Relaxed structures: Ti2FeIr2PdAl2

In Ti2FeIr2PdAl2, one Ir atom in 8 (8-fold site) was replaced by Ru, Ag or In. All runs used one cell of 32 atoms, in which the atoms and the lattice relaxed.

Ru substituting for Ir (8-fold site) in Ti2FeIr2PdAl2 (P-4m2), 1 in 8, spin-polarized, relaxed in r2SCAN:
{"group": "I-4m2", "cell": {"a": 8.478, "c": 12.401}, "sites": [["Al", "8i", 0, 0.2495, 0.1219], ["Al", "8i", 0, 0.2501, 0.6231], ["Fe", "8g", 0.2491, 0.2491, 0.5], ["Ir", "2b", 0, 0, 0.5], ["Ir", "4f", 0, 0.5, 0.0001], ["Ir", "8h", 0.2499, 0.2501, 0.75], ["Pd", "2c", 0, 0.5, 0.25], ["Pd", "2d", 0, 0.5, 0.75], ["Pd", "4e", 0, 0, 0.2481], ["Ru", "2a", 0, 0, 0], ["Ti", "8i", 0, 0.2488, 0.8831], ["Ti", "8i", 0, 0.25, 0.3814]]}

Ru substituting for Ir (8-fold site) in Ti2FeIr2PdAl2 (P-4m2), 1 in 8, spin-polarized, relaxed in PBEsol:
{"group": "I-4m2", "cell": {"a": 8.368, "c": 12.488}, "sites": [["Al", "8i", 0, 0.2495, 0.1222], ["Al", "8i", 0, 0.2499, 0.6235], ["Fe", "8g", 0.2487, 0.2487, 0.5], ["Ir", "2b", 0, 0, 0.5], ["Ir", "4f", 0, 0.5, 0.0005], ["Ir", "8h", 0.2498, 0.2502, 0.75], ["Pd", "2c", 0, 0.5, 0.25], ["Pd", "2d", 0, 0.5, 0.75], ["Pd", "4e", 0, 0, 0.247], ["Ru", "2a", 0, 0, 0], ["Ti", "8i", 0, 0.2488, 0.8834], ["Ti", "8i", 0, 0.2494, 0.3812]]}

Ag substituting for Ir (8-fold site) in Ti2FeIr2PdAl2 (P-4m2), 1 in 8, spin-polarized, relaxed in r2SCAN:
{"group": "I-4m2", "cell": {"a": 8.546, "c": 12.387}, "sites": [["Ag", "2a", 0, 0, 0], ["Al", "8i", 0, 0.2485, 0.6219], ["Al", "8i", 0, 0.2525, 0.1245], ["Fe", "8g", 0.2499, 0.2499, 0.5], ["Ir", "2b", 0, 0, 0.5], ["Ir", "4f", 0, 0.5, 0.0002], ["Ir", "8h", 0.2499, 0.2501, 0.75], ["Pd", "2c", 0, 0.5, 0.25], ["Pd", "2d", 0, 0.5, 0.75], ["Pd", "4e", 0, 0, 0.2508], ["Ti", "8i", 0, 0.2499, 0.3817], ["Ti", "8i", 0, 0.2563, 0.8789]]}

Ag substituting for Ir (8-fold site) in Ti2FeIr2PdAl2 (P-4m2), 1 in 8, spin-polarized, relaxed in PBEsol:
{"group": "I-4m2", "cell": {"a": 8.575, "c": 12.023}, "sites": [["Ag", "2a", 0, 0, 0], ["Al", "8i", 0, 0.2485, 0.3766], ["Al", "8i", 0, 0.2515, 0.8758], ["Fe", "8g", 0.247, 0.247, 0.5], ["Ir", "2b", 0, 0, 0.5], ["Ir", "4f", 0, 0.5, 0.5007], ["Ir", "8h", 0.2497, 0.2503, 0.25], ["Pd", "2c", 0, 0.5, 0.25], ["Pd", "2d", 0, 0.5, 0.75], ["Pd", "4e", 0, 0, 0.2495], ["Ti", "8i", 0, 0.2494, 0.6194], ["Ti", "8i", 0, 0.2554, 0.1202]]}

In substituting for Ir (8-fold site) in Ti2FeIr2PdAl2 (P-4m2), 1 in 8, spin-polarized, relaxed in r2SCAN:
{"group": "I-4m2", "cell": {"a": 8.563, "c": 12.489}, "sites": [["Al", "8i", 0, 0.2478, 0.6219], ["Al", "8i", 0, 0.2578, 0.1279], ["Fe", "8g", 0.2484, 0.2484, 0], ["In", "2a", 0, 0, 0], ["Ir", "2b", 0, 0, 0.5], ["Ir", "4f", 0, 0.5, 0.002], ["Ir", "8h", 0.2496, 0.2504, 0.75], ["Pd", "2c", 0, 0.5, 0.25], ["Pd", "2d", 0, 0.5, 0.75], ["Pd", "4e", 0, 0, 0.2466], ["Ti", "8i", 0, 0.2481, 0.3816], ["Ti", "8i", 0, 0.2614, 0.8776]]}

In substituting for Ir (8-fold site) in Ti2FeIr2PdAl2 (P-4m2), 1 in 8, spin-polarized, relaxed in PBEsol:
{"group": "I-4m2", "cell": {"a": 8.579, "c": 12.157}, "sites": [["Al", "8i", 0, 0.2478, 0.6231], ["Al", "8i", 0, 0.2581, 0.1273], ["Fe", "8g", 0.2489, 0.2489, 0.5], ["In", "2a", 0, 0, 0], ["Ir", "2b", 0, 0, 0.5], ["Ir", "4f", 0, 0.5, 0.0012], ["Ir", "8h", 0.2494, 0.2506, 0.75], ["Pd", "2c", 0, 0.5, 0.25], ["Pd", "2d", 0, 0.5, 0.75], ["Pd", "4e", 0, 0, 0.2451], ["Ti", "8i", 0, 0.2478, 0.3813], ["Ti", "8i", 0, 0.2596, 0.8783]]}
